Tetragonal Ti3Ta2Ru4Cu from first principles

The starting structure is that of TiRu (Pm-3m), with 2/5 of the Ti replaced by Ta and 1/5 of the Ru replaced by Cu in one ordered arrangement.

Method
We optimised the atoms and lattice with plane-wave PBEsol in VASP, keeping the symmetry. For comparison we relaxed it with the machine-learned potential MACE-MPA-0.

Computing times, on virtual CPUs of a shared server
Method | k-points | One run
PBEsol (VASP) | 11×11×2 | 2.7 min on 4 CPUs
MACE-MPA-0 | n/a | under 1 s on 1 CPU
One run is the wall time to compute the 10-atom cell from scratch, at fixed geometry with those k-points, plus any analysis of its bands, orbitals and charges, which differs between methods.

The density of states is a broadened average over interpolated bands, and can be 20% or more from the value at the Fermi level itself.

Structure
The crystal is tetragonal (P4mm). Its primitive cell in extended XYZ format, in Å:
10
Lattice="-3.0555 0 0 0 -3.0555 0 0 0 15.6156" pbc="T T T"
Ti 0 0 6.335
Ti 0 0 9.355
Ti 0 0 12.372
Cu -1.528 -1.528 4.919
Ru -1.528 -1.528 1.484
Ru -1.528 -1.528 7.831
Ru -1.528 -1.528 10.893
Ru -1.528 -1.528 13.939
Ta 0 0 15.54
Ta 0 0 3.217

Properties
Property | Method and value
Formation energy (eV/atom) | PBEsol gives −0.462, MACE-MPA-0 gives −0.467
Volume per atom (Å³) | PBEsol gives 14.58, MACE-MPA-0 gives 15.05
Bulk modulus (GPa) | MACE-MPA-0 gives 192
Density of states at E_F (states/eV per atom) | PBEsol gives 0.47

It has no band gap in PBEsol, and the states at the Fermi level are mainly Ru d, Ti d and Ta d.

Stability
At 0 K, MACE-MPA-0 finds no imaginary vibration in a supercell of 40 atoms.